K2CaMgP2 (P-4m2)

The starting structure is a calculated one from the Open Quantum Materials Database.

We optimised the atoms and lattice with plane-wave HSE06 in VASP, keeping the symmetry. We then ran G0W0@HSE06 (VASP) on the result.

Computing times, on virtual CPUs of a shared Intel Xeon server
Method | k-points | One run
HSE06 (VASP) | 5×5×3 | not given
r2SCAN (VASP) | 6×6×4 | not given
mBJ (VASP) | 6×6×4 | not given
TASK (GPAW) | 6×6×4 | 2 min on 2 CPUs
HSEsol (VASP) | 3×3×2 | not given
G0W0@HSE06 (VASP) | 2×2×1 | not given
QSGW (VASP) | 2×2×1 | not given
One run is the wall time to compute the 6-atom cell from scratch, at fixed geometry with those k-points, plus any analysis of its bands, orbitals and charges, which differs between methods. Semilocal runs correct the energies, forces and stresses of HSE06 (VASP) for a coarse k-mesh, and a single run's time leaves them out.

The G0W0@HSE06 k-mesh misses a band edge, which was reached by a step of 0.09 eV along the r2SCAN bands. The formation energy's elemental references include orthorhombic P.

The crystal is tetragonal (P-4m2). Its primitive cell in extended XYZ format, in Å:
6
Lattice="4.7076 0 0 0 4.7076 0 0 0 7.5756" pbc="T T T"
Mg 2.354 2.354 0
P 0 2.354 6.123
P 2.354 0 1.453
K 0 2.354 2.785
K 2.354 0 4.79
Ca 0 0 0

Method | Band gap (eV) | Formation energy (eV/atom) | Volume per atom (Å³)
HSE06 | 2.29 | −0.769 | 27.98
G0W0@HSE06 | 2.56 | n/a | n/a

In HSE06 the gap is indirect; the valence edge is mainly P p; the conduction edge is mainly P s and Mg s. QSGW tends to overestimate gaps. The self-consistent QSGW in the program VASP gives a band gap of 2.86 eV. TASK in the program GPAW disagrees on the band gap, giving 3.58 eV. All-electron LDA in the program FLEUR disagrees on the band gap, giving 1.39 eV.

At 0 K, PBEsol in the program VASP finds no imaginary vibration at the zone centre.